Monoclinic GaSb3Se2Te4 from first principles

GaSb3Se2Te4 was modelled from BiSb3Se2Te4 (Pm; itself made from Sb2Te3 by substitution) by replacing Bi by Ga.

How was it computed?
VASP relaxed the cell in PBE+D3(BJ), with PBE PAW potentials (Ga_d, Se, Sb, Te), a 450 eV cutoff, Gaussian smearing of 0.02 eV. A copy was also relaxed with the machine-learned potential PET-OMat-S+D3(BJ).

Computing times, on virtual CPUs of a shared server
Method | k-points | One run
PBE+D3(BJ) (VASP) | 3×6×3 | 3.1 min on 1 CPU
PET-OMat-S+D3(BJ) | n/a | under 1 s on 1 CPU
One run is the wall time to compute the 10-atom cell from scratch, at fixed geometry with those k-points, plus any analysis of its bands, orbitals and charges, which differs between methods.

Where are the atoms?
The crystal is monoclinic (Pm). Its primitive cell in extended XYZ format, in Å:
10
Lattice="7.137 0 0.1209 0 4.0975 0 -2.2168 0 9.6452" pbc="T T T"
Se 4.884 0 3.401
Se 1.144 2.049 3.571
Sb 2.538 0 7.592
Sb 2.352 0 1.976
Sb -1.044 2.049 7.901
Te 0.065 0 6.057
Te 6.956 0 0.392
Te 3.776 2.049 5.906
Te 3.577 2.049 0.078
Ga 6.137 2.049 2.373

Ga has 3 Se at 2.52 to 2.61 and 2 Te at 2.96 Å.

What is known of its stability?
At 0 K, PET-OMat-S+D3(BJ) finds no imaginary vibration in a supercell of 80 atoms.

What does the calculation predict?
Formation energy (eV/atom): PBE+D3(BJ) gives −0.176, PET-OMat-S+D3(BJ) gives −0.187
Volume per atom (Å³): PBE+D3(BJ) gives 28.32, PET-OMat-S+D3(BJ) gives 28.09
Bulk modulus (GPa): PET-OMat-S+D3(BJ) gives 41

It has no band gap in PBE+D3(BJ).